Computed properties of Y2NbCu6 (P6/mmm)

This crystal was derived from Y2ZrCu6 (P6/mmm) by replacing Zr by Nb.

How was it computed?
Structure relaxed by r2SCAN in our DFT code. Also run on that structure: the hybrid HSE06 (our DFT code). Relaxed separately: PBEsol (our DFT code) and the machine-learned potential PET-OMat-S.

Computing times, on virtual CPUs of a shared AMD EPYC server
Method | k-points | One run
r2SCAN (our DFT code) | 5×5×9 | 36 s on 1 CPU
r2SCAN (VASP) | 5×5×9 | not given
PBEsol (our DFT code) | 5×5×9 | 22 s on 1 CPU
r2SCAN+D3(BJ)-ATM+SOC (our DFT code) | 5×5×9 | 1.8 min on 1 CPU
HSE06 (our DFT code) | 5×5×9 | 98 s on 6 CPUs
PET-OMat-S | n/a | under 1 s on 1 CPU
One run is the wall time to compute the 9-atom cell from scratch, at fixed geometry with those k-points, plus any analysis of its bands, orbitals and charges, which differs between methods.

A machine-learned potential finds that this structure, once disturbed, distorts and gains at least 36 meV per atom. HSE06 tends to make a metal's bands too wide and its moments too large, so a GGA is often nearer to measurement. The density of states is a broadened average over interpolated bands, and can be 20% or more from the value at the Fermi level itself.

What does the calculation predict?
Property | Method and value
Formation energy (eV/atom) | r2SCAN gives −0.030, PBEsol gives −0.041, PET-OMat-S gives −0.042
Volume per atom (Å³) | r2SCAN gives 15.95, PBEsol gives 15.53, PET-OMat-S gives 16.38
Bulk modulus (GPa) | PBEsol gives 113, PET-OMat-S gives 91
Density of states at E_F (states/eV per atom) | r2SCAN gives 0.63, HSE06 gives 0.53, PBEsol gives 0.64
Shear modulus (GPa) | PBEsol gives 44, PET-OMat-S gives 28
Debye temperature from elasticity (K) | PBEsol gives 319, PET-OMat-S gives 257
Highest phonon at Γ (cm⁻¹) | PBEsol gives 254, PET-OMat-S gives 247

It has no band gap in r2SCAN. It has none in HSE06 either.

What is known of its stability?
At 0 K, PBEsol finds no imaginary vibration at the zone centre, though PET-OMat-S finds it unstable, with imaginary vibration in a supercell of 36 atoms (down to 66i cm⁻¹).

Where are the atoms?
{"space_group": "P6/mmm (No. 191)", "abc_angstrom": [7.441, 7.441, 2.994], "angles": [90, 90, 120], "sites": [["Cu", "6k", 0, 0.3262, 0.5], ["Y", "2c", 0.3333, 0.6667, 0], ["Nb", "1a", 0, 0, 0]]}